Relaxed structures: GeSi11

One point defect at a time was put into GeSi11: Si vacancy (site 3 of 7); O interstitial; H interstitial. The perfect cell has 24 atoms. Its lattice was held, and the atoms relaxed.

A neutral Si vacancy (site 3 of 7) in GeSi11 (Pmm2), 24-atom cell, spin-polarized, relaxed in PBE (VASP):
23
Lattice="-3.8828 0 -5.4821 3.8828 0 -5.4821 0 -11.6554 0" pbc="T T T"
Si 0 -9.867 -9.641
Si 0 -5.7 -9.557
Si 0 -7.804 -8.29
Si 0 -3.58 -8.29
Si 0 -0.313 -8.346
Si -1.925 -7.812 -6.877
Si 1.925 -7.812 -6.877
Si -1.906 -0.085 -6.864
Si 1.906 -0.085 -6.864
Si -1.922 -3.75 -6.841
Si 1.922 -3.75 -6.841
Si -1.913 -9.769 -5.521
Si 1.913 -9.769 -5.521
Ge -1.917 -5.793 -5.508
Ge 1.917 -5.793 -5.508
Si -1.987 -1.909 -5.352
Si 1.987 -1.909 -5.352
Si 0 -9.743 -4.108
Si 0 -1.928 -4.077
Si 0 -5.802 -4.04
Si 0 -7.792 -2.747
Si 0 -3.841 -2.692
Si 0 -0.012 -2.698

A neutral O interstitial in GeSi11 (Pmm2), 24-atom cell, relaxed in PBE (VASP):
25
Lattice="-3.8828 0 -5.4821 3.8828 0 -5.4821 0 -11.6554 0" pbc="T T T"
Si 0 -9.673 -9.71
Si 0 -1.86 -9.666
Si 0 -5.773 -9.644
Si 0 -11.588 -8.302
Si 0 -7.747 -8.342
Si 0 -3.794 -8.304
Si -1.977 -7.796 -7.044
Si 1.977 -7.796 -7.044
Si -1.934 -11.6 -6.934
Si 1.934 -11.6 -6.934
Si -1.873 -3.708 -6.851
Si 1.873 -3.708 -6.851
Ge -1.999 -5.819 -5.672
Ge 1.999 -5.819 -5.672
Si -1.949 -9.674 -5.597
Si 1.949 -9.674 -5.597
Si -1.905 -1.817 -5.484
Si 1.905 -1.817 -5.484
Si 0 -6.152 -4.418
Si 0 -9.803 -4.275
Si 0 -1.804 -4.12
O 0 -4.991 -3.275
Si 0 -7.947 -2.937
Si 0 -11.595 -2.776
Si 0 -3.527 -2.556

A neutral H interstitial in GeSi11 (Pmm2), 24-atom cell, spin-polarized, relaxed in PBE (VASP):
25
Lattice="-3.8828 0 -5.4821 3.8828 0 -5.4821 0 -11.6554 0" pbc="T T T"
Si 0.004 -9.76 -9.57
Si -0.01 -1.938 -9.616
Si 0.075 -5.892 -9.447
Si -0.054 -3.856 -8.255
Si 0.01 -7.855 -8.157
Si -0.003 -0.033 -8.205
Si 1.941 -3.559 -7.068
Si 1.941 -0.014 -6.869
Si 1.941 -7.968 -6.816
Si -1.941 -7.859 -6.828
Si -1.941 -3.864 -6.836
Si -1.941 -0.027 -6.847
H 1.941 -4.878 -6.167
Ge -1.941 -5.865 -5.476
Si -1.941 -1.946 -5.47
Si 1.941 -1.873 -5.482
Si -1.941 -9.77 -5.447
Si 1.941 -9.813 -5.418
Ge 1.941 -6.277 -5.162
Si -0.004 -9.76 -4.088
Si 0.01 -1.938 -4.134
Si -0.075 -5.892 -3.965
Si 0.054 -3.856 -2.773
Si -0.01 -7.855 -2.675
Si 0.003 -0.033 -2.723
